Relaxed structures: CdSn4Se5

The outermost plane of Se on both faces of a (001) film of CdSn4Se5 was replaced by S or Te. The film has 10 atoms in its cell. They relaxed, at the in-plane lattice that an earlier step gave it.

A (001) film of CdSn4Se5, about 15 Å thick ({100} on the underlying cubic axes), relaxed in PBEsol (our DFT code):
10
Lattice="4.1786 0 0 0 4.1786 0 0 0 24.7466" pbc="T T F"
Se 0 0 6.577
Sn 2.089 2.089 6.623
Sn 0 0 9.427
Se 2.089 2.089 9.452
Se 0 0 12.373
Cd 2.089 2.089 12.373
Sn 0 0 15.32
Se 2.089 2.089 15.294
Sn 2.089 2.089 18.124
Se 0 0 18.169

A (001) film of CdSn4Se5, about 15 Å thick ({100} on the underlying cubic axes), relaxed in vdW-DF3-opt1 (Quantum ESPRESSO):
10
Lattice="4.1786 0 0 0 4.1786 0 0 0 24.7466" pbc="T T F"
Se 0 0 6.539
Sn 2.089 2.089 6.563
Sn 0 0 9.404
Se 2.089 2.089 9.417
Se 0 0 12.373
Cd 2.089 2.089 12.373
Sn 0 0 15.343
Se 2.089 2.089 15.329
Se 0 0 18.207
Sn 2.089 2.089 18.184

A (001) film of CdSn4Se5, about 15 Å thick ({100} on the underlying cubic axes), relaxed in r2SCAN (VASP):
10
Lattice="4.1786 0 0 0 4.1786 0 0 0 24.7466" pbc="T T F"
Se 0 0 6.519
Sn 2.089 2.089 6.512
Sn 0 0 9.369
Se 2.089 2.089 9.364
Se 0 0 12.373
Cd 2.089 2.089 12.373
Sn 0 0 15.377
Se 2.089 2.089 15.383
Se 0 0 18.228
Sn 2.089 2.089 18.234

A (001) film of CdSn4Se5, about 15 Å thick ({100} on the underlying cubic axes), with S for the outermost Se, relaxed in PBEsol (our DFT code):
10
Lattice="4.1786 0 0 0 4.1786 0 0 0 24.5914" pbc="T T F"
Sn 2.089 2.089 6.546
S 0 0 6.618
Sn 0 0 9.305
Se 2.089 2.089 9.343
Se 0 0 12.296
Cd 2.089 2.089 12.296
Se 2.089 2.089 15.249
Sn 0 0 15.287
S 0 0 17.973
Sn 2.089 2.089 18.045

A (001) film of CdSn4Se5, about 15 Å thick ({100} on the underlying cubic axes), with S for the outermost Se, relaxed in vdW-DF3-opt1 (Quantum ESPRESSO):
10
Lattice="4.1786 0 0 0 4.1786 0 0 0 24.5914" pbc="T T F"
Sn 2.089 2.089 6.486
S 0 0 6.582
Sn 0 0 9.284
Se 2.089 2.089 9.305
Se 0 0 12.296
Cd 2.089 2.089 12.296
Sn 0 0 15.308
Se 2.089 2.089 15.287
S 0 0 18.009
Sn 2.089 2.089 18.106

A (001) film of CdSn4Se5, about 15 Å thick ({100} on the underlying cubic axes), with S for the outermost Se, relaxed in r2SCAN (VASP):
10
Lattice="4.1786 0 0 0 4.1786 0 0 0 24.5914" pbc="T T F"
Sn 2.089 2.089 6.425
S 0 0 6.546
Sn 0 0 9.227
Se 2.089 2.089 9.228
Se 0 0 12.296
Cd 2.089 2.089 12.296
Sn 0 0 15.365
Se 2.089 2.089 15.363
S 0 0 18.045
Sn 2.089 2.089 18.166

A (001) film of CdSn4Se5, about 15 Å thick ({100} on the underlying cubic axes), with Te for the outermost Se, relaxed in PBEsol (our DFT code):
10
Lattice="4.1786 0 0 0 4.1786 0 0 0 24.5914" pbc="T T F"
Te 0 0 6.147
Sn 2.089 2.089 6.592
Sn 0 0 9.377
Se 2.089 2.089 9.364
Se 0 0 12.296
Cd 2.089 2.089 12.296
Sn 0 0 15.214
Se 2.089 2.089 15.228
Sn 2.089 2.089 18
Te 0 0 18.444

A (001) film of CdSn4Se5, about 15 Å thick ({100} on the underlying cubic axes), with Te for the outermost Se, relaxed in vdW-DF3-opt1 (Quantum ESPRESSO):
10
Lattice="4.1786 0 0 0 4.1786 0 0 0 24.5914" pbc="T T F"
Te 0 0 6.052
Sn 2.089 2.089 6.537
Se 2.089 2.089 9.324
Sn 0 0 9.356
Se 0 0 12.296
Cd 2.089 2.089 12.296
Sn 0 0 15.236
Se 2.089 2.089 15.267
Sn 2.089 2.089 18.054
Te 0 0 18.54

A (001) film of CdSn4Se5, about 15 Å thick ({100} on the underlying cubic axes), with Te for the outermost Se, relaxed in r2SCAN (VASP):
10
Lattice="4.1786 0 0 0 4.1786 0 0 0 24.5914" pbc="T T F"
Te 0 0 6.045
Sn 2.089 2.089 6.494
Sn 0 0 9.339
Se 2.089 2.089 9.292
Se 0 0 12.296
Cd 2.089 2.089 12.296
Sn 0 0 15.252
Se 2.089 2.089 15.3
Sn 2.089 2.089 18.097
Te 0 0 18.547
